TlGeSbI6 (P312)

This crystal was modelled from TlGeSbBr6 (P3) by replacing Br by I.

We optimised the atoms and lattice with plane-wave r2SCAN in our DFT code, keeping the symmetry. For comparison we relaxed it with the hybrid HSE06 (VASP) and PBEsol (our DFT code).

Computing times, on virtual CPUs of a shared AMD EPYC server
Method | k-points | One run
r2SCAN (our DFT code) | 4×4×4 | 67 s on 1 CPU
PBEsol (our DFT code) | 4×4×4 | 36 s on 1 CPU
revTPSS (VASP) | 4×4×4 | not given
DD-r2SCANH (VASP) | 2×2×2 | not given
HSE06 (VASP) | 3×3×3 | not given
One run is the wall time to compute the 9-atom cell from scratch, at fixed geometry with those k-points, plus any analysis of its bands, orbitals and charges, which differs between methods. One run of DD-r2SCANH (VASP) leaves out the run for its permittivity. Semilocal runs correct the energies, forces and stresses of HSE06 (VASP) for a coarse k-mesh, and a single run's time leaves them out.

Spin-orbit coupling is left out of the properties listed below, though the crystal holds I, Sb and Tl. The formation energy's elemental references include the I2 molecule. The HSE06 k-mesh is coarse, which can put its gap about 0.05 eV off.

The crystal is trigonal (P312). Its primitive cell in fractional coordinates:
a, b, c = 7.709, 7.709, 7.65 Å; α, β, γ = 90°, 90°, 120°
Ge 0.3333 0.6667 0.4829
I 0.0028 0.6373 0.2521
I 0.3627 0.3655 0.2521
I 0.6345 0.9972 0.2521
I 0.3627 0.9972 0.7137
I 0.0028 0.3655 0.7137
I 0.6345 0.6373 0.7137
Sb 0.6667 0.3333 0.4829
Tl 0 0 0.9829

Band gap (eV): r2SCAN gives 1.76, HSE06 gives 2.23, PBEsol gives 1.28
Formation energy (eV/atom): r2SCAN gives −0.579, HSE06 gives −0.505, PBEsol gives −0.579
Volume per atom (Å³): r2SCAN gives 43.75, HSE06 gives 44.50, PBEsol gives 41.33
Bulk modulus (GPa): PBEsol gives 15
Harmonic-mean electron mass (m_e): r2SCAN gives 0.446, PBEsol gives 0.367

In r2SCAN the gap is indirect; the valence edge is mainly I p. Local-orbital vdW-DF2 in the program SIESTA disagrees on the formation energy, giving −0.905 eV/atom. OFR2 in the program VASP has no result, as it failed a test of convergence.

At 0 K, r2SCAN finds a vibration that is very soft or unstable.